Magnetic moments of Sc3Ni13B2 (P6/mmm)

The starting structure is that of Tm3Ni13B2 (P6/mmm), with Tm replaced by Sc.

VASP relaxed the atoms and the lattice in PBE, with PBE PAW potentials (B, Sc_sv, Ni_pv), a 520 eV cutoff, Gaussian smearing of 0.1 eV and 6×6×3 k-points along the computed cell's own vectors. The spins are collinear and spin–orbit coupling is left out, so no moment has an orbital part. An atom's moment is the part within a sphere round it, so the atoms' moments needn't add up to the cell's.

Computing times, on virtual CPUs of a shared Intel Xeon server
Method | k-points | Work | Runs | Total CPU time
PBE (VASP) | 6×6×3 | 1 cell of 18 atoms, relaxed | 4 | 3.5 h
A total includes any relaxation, mostly from another method's geometry, and further runs for band edges, spin states, other properties or references, whose cells and meshes can differ.

The PBE formation energy is against the pure elements, each relaxed by the same method, and has no fitted corrections. In a test on known compounds, such values lay typically 0.05 eV per atom from measured enthalpies, and over 0.18 in one case of ten. It doesn't show whether the crystal is stable against other compounds.

The crystal is hexagonal, P6/mmm (No. 191), with a = 4.808 Å, c = 10.848 Å. These and the sites are of the conventional cell, and the computed one has 18 atoms.

Element | Site | Position | Spin moment in PBE (μB)
B | 2c | 1/3, 2/3, 0 | 0.00
Sc | 1a | 0, 0, 0 | −0.01
Sc | 2e | 0, 0, 0.3261 | −0.03
Ni | 3g | 0, 1/2, 1/2 | 0.32
Ni | 4h | 1/3, 2/3, 0.3191 | 0.14
Ni | 6i | 0, 1/2, 0.1337 | 0.01

Property | Method and value
Net spin moment of the 18-atom cell | PBE gives 1.41 μB
Formation energy | PBE gives −0.399 eV/atom
Volume | PBE gives 12.07 Å³ per atom

In PBE the state given has parallel spins, and no gap or one of under 0.1 eV. Its spins started with sizes of 1.5 μB on Ni. The crystal was first relaxed from a start with parallel spins, and two other patterns of signs were then tried at that geometry. Both ended with much the same moments as the first. An order that wasn't tried may lie lower. The relaxation kept the symmetry of the atoms and their starting spins. Any distortions of under 0.02 Å were then averaged out.